Relaxed structures: Ti2MoPd

In Ti2MoPd, every Pd atom was replaced by Ni or Pt. Each began in the structure of Ti2MoPd, and the atoms and the lattice relaxed within its symmetry.

Ti2MoPd (P4/mmm), relaxed in PBEsol (our DFT code):
{"group": "P4/mmm", "cell": {"a": 3.14, "c": 6.187}, "sites": [["Mo", "1c", 0.5, 0.5, 0], ["Pd", "1d", 0.5, 0.5, 0.5], ["Ti", "2g", 0, 0, 0.2381]]}

Ti2MoPd (P4/mmm), relaxed in LDA (VASP):
{"group": "P4/mmm", "cell": {"a": 3.115, "c": 6.125}, "sites": [["Mo", "1c", 0.5, 0.5, 0], ["Pd", "1d", 0.5, 0.5, 0.5], ["Ti", "2g", 0, 0, 0.2386]]}

Ti2MoPd (P4/mmm), relaxed in revTPSS (VASP):
{"group": "P4/mmm", "cell": {"a": 3.153, "c": 6.205}, "sites": [["Mo", "1c", 0.5, 0.5, 0], ["Pd", "1d", 0.5, 0.5, 0.5], ["Ti", "2g", 0, 0, 0.2393]]}

Ti2MoPd (P4/mmm), relaxed in MS1 (VASP):
{"group": "P4/mmm", "cell": {"a": 3.168, "c": 6.224}, "sites": [["Mo", "1c", 0.5, 0.5, 0], ["Pd", "1d", 0.5, 0.5, 0.5], ["Ti", "2g", 0, 0, 0.2401]]}

Ti2MoPd (P4/mmm), relaxed in HSE06 (our DFT code):
{"group": "P4/mmm", "cell": {"a": 3.156, "c": 6.257}, "sites": [["Mo", "1c", 0.5, 0.5, 0], ["Pd", "1d", 0.5, 0.5, 0.5], ["Ti", "2g", 0, 0, 0.2353]]}

Ti2MoPd (P4/mmm), relaxed in optB88-vdW (CP2K):
{"group": "P4/mmm", "cell": {"a": 3.177, "c": 6.262}, "sites": [["Mo", "1c", 0.5, 0.5, 0], ["Pd", "1d", 0.5, 0.5, 0.5], ["Ti", "2g", 0, 0, 0.2372]]}

Ti2MoNi (P4/mmm), relaxed in r2SCAN (our DFT code):
{"group": "P4/mmm", "cell": {"a": 3.112, "c": 6.019}, "sites": [["Mo", "1c", 0.5, 0.5, 0], ["Ni", "1d", 0.5, 0.5, 0.5], ["Ti", "2g", 0, 0, 0.2523]]}

Ti2MoNi (P4/mmm), relaxed in LDA (VASP):
{"group": "P4/mmm", "cell": {"a": 3.064, "c": 5.896}, "sites": [["Mo", "1c", 0.5, 0.5, 0], ["Ni", "1d", 0.5, 0.5, 0.5], ["Ti", "2g", 0, 0, 0.2529]]}

Ti2MoNi (P4/mmm), relaxed in revTPSS (VASP):
{"group": "P4/mmm", "cell": {"a": 3.101, "c": 5.984}, "sites": [["Mo", "1c", 0.5, 0.5, 0], ["Ni", "1d", 0.5, 0.5, 0.5], ["Ti", "2g", 0, 0, 0.2536]]}

Ti2MoNi (P4/mmm), relaxed in MS1 (VASP):
{"group": "P4/mmm", "cell": {"a": 3.116, "c": 6.009}, "sites": [["Mo", "1c", 0.5, 0.5, 0], ["Ni", "1d", 0.5, 0.5, 0.5], ["Ti", "2g", 0, 0, 0.2532]]}

Ti2MoNi (P4/mmm), relaxed in HSE06 (our DFT code):
{"group": "P4/mmm", "cell": {"a": 3.108, "c": 6.027}, "sites": [["Mo", "1c", 0.5, 0.5, 0], ["Ni", "1d", 0.5, 0.5, 0.5], ["Ti", "2g", 0, 0, 0.249]]}

Ti2MoPt (P4/mmm), relaxed in PBEsol (our DFT code):
{"group": "P4/mmm", "cell": {"a": 3.147, "c": 6.155}, "sites": [["Mo", "1c", 0.5, 0.5, 0], ["Pt", "1d", 0.5, 0.5, 0.5], ["Ti", "2g", 0, 0, 0.2407]]}

Ti2MoPt (P4/mmm), relaxed in LDA (VASP):
{"group": "P4/mmm", "cell": {"a": 3.123, "c": 6.106}, "sites": [["Mo", "1c", 0.5, 0.5, 0], ["Pt", "1d", 0.5, 0.5, 0.5], ["Ti", "2g", 0, 0, 0.2406]]}

Ti2MoPt (P4/mmm), relaxed in revTPSS (VASP):
{"group": "P4/mmm", "cell": {"a": 3.158, "c": 6.172}, "sites": [["Mo", "1c", 0.5, 0.5, 0], ["Pt", "1d", 0.5, 0.5, 0.5], ["Ti", "2g", 0, 0, 0.2418]]}

Ti2MoPt (P4/mmm), relaxed in MS1 (VASP):
{"group": "P4/mmm", "cell": {"a": 3.169, "c": 6.188}, "sites": [["Mo", "1c", 0.5, 0.5, 0], ["Pt", "1d", 0.5, 0.5, 0.5], ["Ti", "2g", 0, 0, 0.243]]}

Ti2MoPt (P4/mmm), relaxed in HSE06 (our DFT code):
{"group": "P4/mmm", "cell": {"a": 3.156, "c": 6.217}, "sites": [["Mo", "1c", 0.5, 0.5, 0], ["Pt", "1d", 0.5, 0.5, 0.5], ["Ti", "2g", 0, 0, 0.2384]]}

Ti2MoPt (P4/mmm), relaxed in optB88-vdW (CP2K):
{"group": "P4/mmm", "cell": {"a": 3.185, "c": 6.221}, "sites": [["Mo", "1c", 0.5, 0.5, 0], ["Pt", "1d", 0.5, 0.5, 0.5], ["Ti", "2g", 0, 0, 0.2402]]}

Ti2MoNi (P4/mmm), held on the lattice of Ti2MoPd, relaxed in r2SCAN (our DFT code):
{"group": "P4/mmm", "cell": {"a": 3.163, "c": 6.248}, "sites": [["Mo", "1c", 0.5, 0.5, 0], ["Ni", "1d", 0.5, 0.5, 0.5], ["Ti", "2g", 0, 0, 0.2499]]}

Ti2MoNi (P4/mmm), held on the lattice of Ti2MoPd, relaxed in PBEsol (our DFT code):
{"group": "P4/mmm", "cell": {"a": 3.14, "c": 6.187}, "sites": [["Mo", "1c", 0.5, 0.5, 0], ["Ni", "1d", 0.5, 0.5, 0.5], ["Ti", "2g", 0, 0, 0.2499]]}

Ti2MoNi (P4/mmm), held on the lattice of Ti2MoPd, relaxed in LDA (VASP):
{"group": "P4/mmm", "cell": {"a": 3.115, "c": 6.126}, "sites": [["Mo", "1c", 0.5, 0.5, 0], ["Ni", "1d", 0.5, 0.5, 0.5], ["Ti", "2g", 0, 0, 0.2503]]}

Ti2MoNi (P4/mmm), held on the lattice of Ti2MoPd, relaxed in revTPSS (VASP):
{"group": "P4/mmm", "cell": {"a": 3.153, "c": 6.205}, "sites": [["Mo", "1c", 0.5, 0.5, 0], ["Ni", "1d", 0.5, 0.5, 0.5], ["Ti", "2g", 0, 0, 0.2512]]}

Ti2MoNi (P4/mmm), held on the lattice of Ti2MoPd, relaxed in MS1 (VASP):
{"group": "P4/mmm", "cell": {"a": 3.168, "c": 6.224}, "sites": [["Mo", "1c", 0.5, 0.5, 0], ["Ni", "1d", 0.5, 0.5, 0.5], ["Ti", "2g", 0, 0, 0.2511]]}

Ti2MoNi (P4/mmm), held on the lattice of Ti2MoPd, relaxed in HSE06 (our DFT code):
{"group": "P4/mmm", "cell": {"a": 3.156, "c": 6.258}, "sites": [["Mo", "1c", 0.5, 0.5, 0], ["Ni", "1d", 0.5, 0.5, 0.5], ["Ti", "2g", 0, 0, 0.2447]]}
